Relaxed structures: MgSO4

A uniaxial stress strained MgSO4 along [001]. Positive strain is tensile. Indices refer to the conventional cell of the ordered crystal (I-4). The atoms and the rest of the lattice relaxed, so that the only stress is the imposed one.

MgSO4 (I-4), -1% uniaxial strain along [001], relaxed in PBEsol (VASP):
{"group": "I-4", "cell": {"a": 5.241, "c": 7.554}, "sites": [["Mg", "2a", 0, 0, 0], ["O", "8g", 0.1027, 0.2926, 0.8615], ["S", "2d", 0, 0.5, 0.75]]}

MgSO4 (I-4), -1% uniaxial strain along [001], relaxed in r2SCAN (VASP):
{"group": "I-4", "cell": {"a": 5.196, "c": 7.524}, "sites": [["Mg", "2a", 0, 0, 0], ["O", "8g", 0.1052, 0.2934, 0.8614], ["S", "2d", 0, 0.5, 0.75]]}

MgSO4 (I-4), -0.5% uniaxial strain along [001], relaxed in PBEsol (VASP):
{"group": "I-4", "cell": {"a": 5.231, "c": 7.592}, "sites": [["Mg", "2a", 0, 0, 0], ["O", "8g", 0.1026, 0.2922, 0.861], ["S", "2d", 0, 0.5, 0.75]]}

MgSO4 (I-4), -0.5% uniaxial strain along [001], relaxed in r2SCAN (VASP):
{"group": "I-4", "cell": {"a": 5.186, "c": 7.562}, "sites": [["Mg", "2a", 0, 0, 0], ["O", "8g", 0.1052, 0.2929, 0.8609], ["S", "2d", 0, 0.5, 0.75]]}

MgSO4 (I-4), +0.5% uniaxial strain along [001], relaxed in PBEsol (VASP):
{"group": "I-4", "cell": {"a": 5.211, "c": 7.668}, "sites": [["Mg", "2a", 0, 0, 0], ["O", "8g", 0.1023, 0.2912, 0.86], ["S", "2d", 0, 0.5, 0.75]]}

MgSO4 (I-4), +0.5% uniaxial strain along [001], relaxed in r2SCAN (VASP):
{"group": "I-4", "cell": {"a": 5.166, "c": 7.638}, "sites": [["Mg", "2a", 0, 0, 0], ["O", "8g", 0.1049, 0.2919, 0.8599], ["S", "2d", 0, 0.5, 0.75]]}

MgSO4 (I-4), +1% uniaxial strain along [001], relaxed in PBEsol (VASP):
{"group": "I-4", "cell": {"a": 5.201, "c": 7.706}, "sites": [["Mg", "2a", 0, 0, 0], ["O", "8g", 0.1021, 0.2906, 0.8595], ["S", "2d", 0, 0.5, 0.75]]}

MgSO4 (I-4), +1% uniaxial strain along [001], relaxed in r2SCAN (VASP):
{"group": "I-4", "cell": {"a": 5.155, "c": 7.676}, "sites": [["Mg", "2a", 0, 0, 0], ["O", "8g", 0.1048, 0.2914, 0.8594], ["S", "2d", 0, 0.5, 0.75]]}

MgSO4 (I-4), +1% uniaxial strain along [001], other dimensions held, relaxed in PBEsol (VASP):
{"group": "I-4", "cell": {"a": 5.221, "c": 7.706}, "sites": [["Mg", "2a", 0, 0, 0], ["O", "8g", 0.0995, 0.2904, 0.8596], ["S", "2d", 0, 0.5, 0.75]]}

MgSO4 (I-4), +1% uniaxial strain along [001], other dimensions held, relaxed in r2SCAN (VASP):
{"group": "I-4", "cell": {"a": 5.175, "c": 7.676}, "sites": [["Mg", "2a", 0, 0, 0], ["O", "8g", 0.1023, 0.2912, 0.8594], ["S", "2d", 0, 0.5, 0.75]]}
